Relaxed structures: Mg3Sn5O8

In Mg3Sn5O8, one Sn atom in 10 (site 1 of 4) was replaced by Ga, Ge or Tl. All runs used one cell of 32 atoms, in which the atoms and the lattice relaxed.

Mg3Sn5O8 (P4mm), relaxed in r2SCAN+rVV10:
{"group": "P4mm", "cell": {"a": 5.459, "c": 8.896}, "sites": [["Mg", "1b", 0.5, 0.5, 0.0553], ["Mg", "2c", 0, 0.5, 0.4369], ["O", "4d", 0.2488, 0.2488, 0.0087], ["O", "4d", 0.2521, 0.2521, 0.4841], ["Sn", "1a", 0, 0, 0.128], ["Sn", "1a", 0, 0, 0.6041], ["Sn", "1b", 0.5, 0.5, 0.6061], ["Sn", "2c", 0, 0.5, 0.8807]]}

Mg3Sn5O8 (P4mm), relaxed in rVV10:
{"group": "P4mm", "cell": {"a": 5.569, "c": 8.944}, "sites": [["Mg", "1b", 0.5, 0.5, 0.0678], ["Mg", "2c", 0, 0.5, 0.4278], ["O", "4d", 0.2511, 0.2511, 0.0179], ["O", "4d", 0.2519, 0.2519, 0.4725], ["Sn", "1a", 0, 0, 0.1408], ["Sn", "1a", 0, 0, 0.5969], ["Sn", "1b", 0.5, 0.5, 0.5983], ["Sn", "2c", 0, 0.5, 0.8894]]}

Ga substituting for Sn (site 1 of 4) in Mg3Sn5O8 (P4mm), 1 in 10, spin-polarized, relaxed in r2SCAN+rVV10:
{"group": "Fmm2", "cell": {"a": 10.874, "b": 10.882, "c": 17.751}, "sites": [["Ga", "4a", 0, 0, 0.207], ["Mg", "4a", 0, 0, 0.4716], ["Mg", "4a", 0, 0, 0.966], ["Mg", "8b", 0.25, 0.25, 0.4686], ["Mg", "8d", 0.2487, 0, 0.2745], ["O", "16e", 0.1211, 0.1235, 0.2519], ["O", "16e", 0.1253, 0.1265, 0.7532], ["O", "16e", 0.1258, 0.1237, 0.9913], ["O", "16e", 0.1263, 0.1244, 0.4946], ["Sn", "4a", 0, 0, 0.689], ["Sn", "8b", 0.25, 0.25, 0.1877], ["Sn", "8c", 0, 0.2474, 0.0536], ["Sn", "8c", 0, 0.2485, 0.3124], ["Sn", "8d", 0.2475, 0, 0.0543]]}

Ga substituting for Sn (site 1 of 4) in Mg3Sn5O8 (P4mm), 1 in 10, spin-polarized, relaxed in rVV10:
{"group": "Fmm2", "cell": {"a": 11.098, "b": 11.112, "c": 17.796}, "sites": [["Ga", "4a", 0, 0, 0.2109], ["Mg", "4a", 0, 0, 0.467], ["Mg", "4a", 0, 0, 0.9619], ["Mg", "8b", 0.25, 0.25, 0.4641], ["Mg", "8d", 0.2486, 0, 0.2811], ["O", "16e", 0.1221, 0.1227, 0.2566], ["O", "16e", 0.1258, 0.1238, 0.9855], ["O", "16e", 0.1261, 0.1244, 0.4885], ["O", "16e", 0.1265, 0.1252, 0.7579], ["Sn", "4a", 0, 0, 0.6932], ["Sn", "8b", 0.25, 0.25, 0.1919], ["Sn", "8c", 0, 0.2476, 0.05], ["Sn", "8c", 0, 0.2486, 0.3188], ["Sn", "8d", 0.2476, 0, 0.0505]]}

Ge substituting for Sn (site 1 of 4) in Mg3Sn5O8 (P4mm), 1 in 10, relaxed in r2SCAN+rVV10:
{"group": "Fmm2", "cell": {"a": 10.878, "b": 10.878, "c": 17.791}, "sites": [["Ge", "4a", 0, 0, 0.1981], ["Mg", "4a", 0, 0, 0.4686], ["Mg", "4a", 0, 0, 0.9691], ["Mg", "8b", 0.25, 0.25, 0.4689], ["Mg", "8d", 0.2483, 0, 0.2752], ["O", "16e", 0.1202, 0.122, 0.2512], ["O", "16e", 0.1259, 0.1271, 0.7543], ["O", "16e", 0.1259, 0.124, 0.9935], ["O", "16e", 0.1261, 0.1239, 0.493], ["Sn", "4a", 0, 0, 0.6902], ["Sn", "8b", 0.25, 0.25, 0.1882], ["Sn", "8c", 0, 0.2472, 0.3127], ["Sn", "8c", 0, 0.2499, 0.5536], ["Sn", "8d", 0.25, 0, 0.5544]]}

Ge substituting for Sn (site 1 of 4) in Mg3Sn5O8 (P4mm), 1 in 10, relaxed in rVV10:
{"group": "Fmm2", "cell": {"a": 11.1, "b": 11.104, "c": 17.839}, "sites": [["Ge", "4a", 0, 0, 0.202], ["Mg", "4a", 0, 0, 0.4647], ["Mg", "4a", 0, 0, 0.9637], ["Mg", "8b", 0.25, 0.25, 0.4643], ["Mg", "8d", 0.2481, 0, 0.2818], ["O", "16e", 0.1216, 0.1213, 0.2561], ["O", "16e", 0.1258, 0.124, 0.9871], ["O", "16e", 0.126, 0.1241, 0.4874], ["O", "16e", 0.1271, 0.1256, 0.7589], ["Sn", "4a", 0, 0, 0.6947], ["Sn", "8b", 0.25, 0.25, 0.1927], ["Sn", "8c", 0, 0.2472, 0.3193], ["Sn", "8c", 0, 0.2495, 0.0499], ["Sn", "8d", 0.2495, 0, 0.0505]]}

Tl substituting for Sn (site 1 of 4) in Mg3Sn5O8 (P4mm), 1 in 10, relaxed in r2SCAN+rVV10:
{"group": "Fmm2", "cell": {"a": 10.892, "b": 10.933, "c": 17.485}, "sites": [["Mg", "4a", 0, 0, 0.4627], ["Mg", "4a", 0, 0, 0.965], ["Mg", "8b", 0.25, 0.25, 0.4637], ["Mg", "8d", 0.249, 0, 0.2797], ["O", "16e", 0.1202, 0.1207, 0.7506], ["O", "16e", 0.1258, 0.1239, 0.4885], ["O", "16e", 0.1263, 0.1238, 0.9917], ["O", "16e", 0.1351, 0.1384, 0.2674], ["Sn", "4a", 0, 0, 0.6871], ["Sn", "8b", 0.25, 0.25, 0.1963], ["Sn", "8c", 0, 0.2431, 0.8159], ["Sn", "8c", 0, 0.2477, 0.5507], ["Sn", "8d", 0.2477, 0, 0.5518], ["Tl", "4a", 0, 0, 0.1764]]}

Tl substituting for Sn (site 1 of 4) in Mg3Sn5O8 (P4mm), 1 in 10, relaxed in rVV10:
{"group": "Fmm2", "cell": {"a": 11.137, "b": 11.154, "c": 17.637}, "sites": [["Mg", "4a", 0, 0, 0.4592], ["Mg", "4a", 0, 0, 0.9614], ["Mg", "8b", 0.25, 0.25, 0.4596], ["Mg", "8d", 0.2499, 0, 0.2862], ["O", "16e", 0.1209, 0.1205, 0.7559], ["O", "16e", 0.1257, 0.1241, 0.4835], ["O", "16e", 0.1262, 0.124, 0.985], ["O", "16e", 0.136, 0.1362, 0.2714], ["Sn", "4a", 0, 0, 0.6918], ["Sn", "8b", 0.25, 0.25, 0.2003], ["Sn", "8c", 0, 0.2458, 0.8211], ["Sn", "8c", 0, 0.2483, 0.5471], ["Sn", "8d", 0.2484, 0, 0.5476], ["Tl", "4a", 0, 0, 0.1805]]}
